Relaxed structures: Hf2Se3

In Hf2Se3, one Se atom in 24 (site 3 of 6) was replaced by P or S. All runs used one cell of 40 atoms, in which the atoms and the lattice relaxed.

Hf2Se3 (Cc), relaxed in r2SCAN:
{"group": "Cc", "cell": {"a": 11.171, "b": 6.446, "c": 13.083, "beta": 106.52}, "sites": [["Hf", "4a", 0.0001, 0.0801, 0], ["Hf", "4a", 0.0794, 0.4159, 0.2336], ["Hf", "4a", 0.1688, 0.4158, 0.501], ["Hf", "4a", 0.3323, 0.0846, 0.0001], ["Se", "4a", 0.0425, 0.2382, 0.6293], ["Se", "4a", 0.1227, 0.0824, 0.3691], ["Se", "4a", 0.2161, 0.2418, 0.1294], ["Se", "4a", 0.2903, 0.4151, 0.8687], ["Se", "4a", 0.3714, 0.2552, 0.6289], ["Se", "4a", 0.4575, 0.0841, 0.3726]]}

Hf2Se3 (Cc), relaxed in PBEsol:
{"group": "Cc", "cell": {"a": 10.986, "b": 6.336, "c": 12.987, "beta": 106.48}, "sites": [["Hf", "4a", 0.1649, 0.4183, 0.4993], ["Hf", "4a", 0.3339, 0.0817, 0.9996], ["Hf", "4a", 0.4209, 0.0847, 0.2674], ["Hf", "4a", 0.4998, 0.4152, 0.4994], ["Se", "4a", 0.0458, 0.4144, 0.132], ["Se", "4a", 0.131, 0.2408, 0.8684], ["Se", "4a", 0.2092, 0.086, 0.6326], ["Se", "4a", 0.2799, 0.2605, 0.3682], ["Se", "4a", 0.3777, 0.4199, 0.1322], ["Se", "4a", 0.4559, 0.2672, 0.8681]]}

P substituting for Se (site 3 of 6) in Hf2Se3 (Cc), 1 in 24, relaxed in r2SCAN:
40
Lattice="0.0032 -6.4552 -0.0016 -5.5873 3.2304 -0.0057 -3.7669 -0.0044 -25.0585" pbc="T T T"
Se -3.778 -3.785 -23.466
Se -7.51 -3.789 -23.42
Se -5.638 -0.544 -23.42
Hf -5.662 -2.699 -21.731
Se -5.627 -4.933 -20.423
Se -7.573 -1.566 -20.423
Se -3.73 -1.595 -20.398
Hf -3.769 -3.793 -18.788
Hf -5.653 -0.523 -18.787
Hf -7.501 2.686 -18.819
Se -5.639 -2.694 -17.205
Se -7.512 0.531 -17.158
Se -3.787 0.524 -17.15
Hf -7.565 2.651 -15.411
P -3.767 -1.631 -14.101
Se -7.417 -1.544 -14.128
Se -5.546 1.625 -14.129
Hf -1.943 -2.618 -12.557
Hf -3.722 0.465 -12.575
Hf -5.434 -2.594 -12.546
Se -3.707 -3.783 -10.913
Se -5.614 -0.506 -10.904
Se -1.836 -0.505 -10.931
Hf -3.738 0.536 -9.201
Se -1.806 -4.81 -7.889
Se -3.721 -1.693 -7.894
Se -5.656 1.662 -7.891
Hf -3.723 -3.749 -6.274
Hf -5.616 -0.55 -6.285
Hf -1.852 -0.546 -6.273
Se -3.728 0.539 -4.678
Se -5.584 -2.699 -4.634
Se -1.874 -2.681 -4.625
Hf -5.609 -0.546 -2.937
Se -1.937 -4.9 -1.625
Se -3.678 -1.653 -1.622
Se -5.588 1.685 -1.629
Hf -0.009 -5.951 -0.003
Hf -1.891 -2.688 -0.017
Hf -3.724 0.539 -0.008

P substituting for Se (site 3 of 6) in Hf2Se3 (Cc), 1 in 24, relaxed in PBEsol:
40
Lattice="0.0028 -6.3422 -0.0024 -5.4931 3.1736 0.0005 -3.6778 -0.0078 -24.8771" pbc="T T T"
Se -7.369 -3.731 -23.231
Se -3.669 -3.731 -23.236
Se -5.517 -0.523 -23.232
Hf -5.541 -2.649 -21.555
Se -5.523 -4.881 -20.299
Se -7.46 -1.532 -20.297
Se -3.608 -1.543 -20.286
Hf -7.337 -3.698 -18.663
Hf -3.714 -3.707 -18.659
Hf -5.533 -0.551 -18.656
Se -5.507 -2.64 -17.014
Se -7.366 0.5 -17.007
Se -3.718 0.52 -17.005
Hf -7.409 2.605 -15.291
Se -7.303 -1.48 -14.067
Se -5.403 1.555 -14.068
P -3.718 -1.622 -14.012
Hf -5.403 -2.588 -12.47
Hf -1.871 -2.575 -12.466
Hf -3.631 0.463 -12.464
Se -3.639 -3.694 -10.815
Se -5.517 -0.513 -10.803
Se -1.778 -0.514 -10.8
Hf -3.665 0.535 -9.121
Se -1.73 -4.699 -7.865
Se -3.656 -1.696 -7.87
Se -5.588 1.65 -7.865
Hf -3.654 -3.712 -6.235
Hf -5.482 -0.519 -6.229
Hf -1.84 -0.519 -6.236
Se -5.484 -2.664 -4.58
Se -1.847 -2.627 -4.576
Se -3.639 0.541 -4.581
Hf -5.511 -0.539 -2.898
Se -1.938 -4.828 -1.645
Se -3.576 -1.648 -1.641
Se -5.499 1.692 -1.644
Hf -0.006 -5.812 -0.012
Hf -1.829 -2.658 -0.008
Hf -3.687 0.512 -0.012

S substituting for Se (site 3 of 6) in Hf2Se3 (Cc), 1 in 24, relaxed in r2SCAN:
40
Lattice="0.0032 -6.4477 -0.0043 -5.5787 3.2266 -0.0094 -3.7844 -0.0151 -25.0279" pbc="T T T"
Hf -3.799 -5.959 -25.028
Hf -7.502 0.521 -25.031
Se -7.527 -3.799 -23.386
Se -3.799 -3.795 -23.429
Se -5.656 -0.56 -23.383
Hf -5.682 -2.712 -21.691
Se -5.654 -4.945 -20.386
Se -7.595 -1.581 -20.386
Se -3.754 -1.608 -20.36
Hf -7.526 2.666 -18.776
Hf -3.802 -3.805 -18.749
Hf -5.677 -0.541 -18.747
Se -5.666 -2.709 -17.162
Se -7.537 0.515 -17.118
Se -3.815 0.505 -17.107
Hf -7.566 2.64 -15.368
S -3.781 -1.622 -14.093
Se -7.398 -1.535 -14.133
Se -5.527 1.633 -14.134
Hf -1.947 -2.612 -12.577
Hf -3.73 0.475 -12.581
Hf -5.396 -2.579 -12.541
Se -1.832 -0.5 -10.962
Se -3.698 -3.771 -10.909
Se -5.612 -0.504 -10.906
Hf -3.737 0.541 -9.216
Se -1.8 -4.811 -7.892
Se -3.707 -1.69 -7.901
Se -5.65 1.661 -7.905
Hf -3.723 -3.754 -6.283
Hf -1.84 -0.553 -6.27
Hf -5.599 -0.542 -6.294
Se -3.72 0.536 -4.677
Se -5.574 -2.696 -4.641
Se -1.873 -2.684 -4.628
Hf -5.602 -0.548 -2.938
Se -1.938 -4.898 -1.628
Se -3.673 -1.653 -1.622
Se -5.58 1.681 -1.629
Hf -1.892 -2.691 -0.015

S substituting for Se (site 3 of 6) in Hf2Se3 (Cc), 1 in 24, relaxed in PBEsol:
40
Lattice="0.0035 -6.3306 -0.0062 -5.4829 3.1684 -0.0028 -3.6942 -0.022 -24.8713" pbc="T T T"
Se -7.385 -3.743 -23.222
Se -3.692 -3.742 -23.224
Se -5.536 -0.539 -23.22
Hf -5.561 -2.664 -21.54
Se -3.632 -1.561 -20.267
Se -7.48 -1.548 -20.286
Se -5.549 1.437 -20.28
Hf -3.738 -3.726 -18.641
Hf -5.558 -0.57 -18.639
Hf -7.359 2.622 -18.641
Se -5.53 -2.658 -16.996
Se -7.387 0.479 -16.985
Se -3.746 0.496 -16.977
Hf -7.408 2.59 -15.277
Se -7.285 -1.469 -14.1
Se -5.383 1.555 -14.094
S -3.712 -1.613 -13.986
Hf -5.397 -2.585 -12.489
Hf -3.634 0.486 -12.478
Hf -7.335 0.582 -12.489
Se -3.632 -3.674 -10.821
Se -5.505 -0.518 -10.814
Se -1.775 -0.515 -10.832
Hf -3.659 0.539 -9.139
Se -1.724 -4.69 -7.877
Se -3.644 -1.691 -7.884
Se -5.578 1.65 -7.881
Hf -3.649 -3.706 -6.248
Hf -5.466 -0.515 -6.241
Hf -1.834 -0.519 -6.242
Se -5.473 -2.659 -4.59
Se -1.844 -2.624 -4.583
Se -3.631 0.541 -4.587
Hf -5.501 -0.538 -2.905
Se -1.937 -4.82 -1.647
Se -3.57 -1.647 -1.644
Se -5.491 1.688 -1.647
Hf -0.009 -5.803 -0.01
Hf -1.831 -2.655 -0.005
Hf -3.685 0.507 -0.01
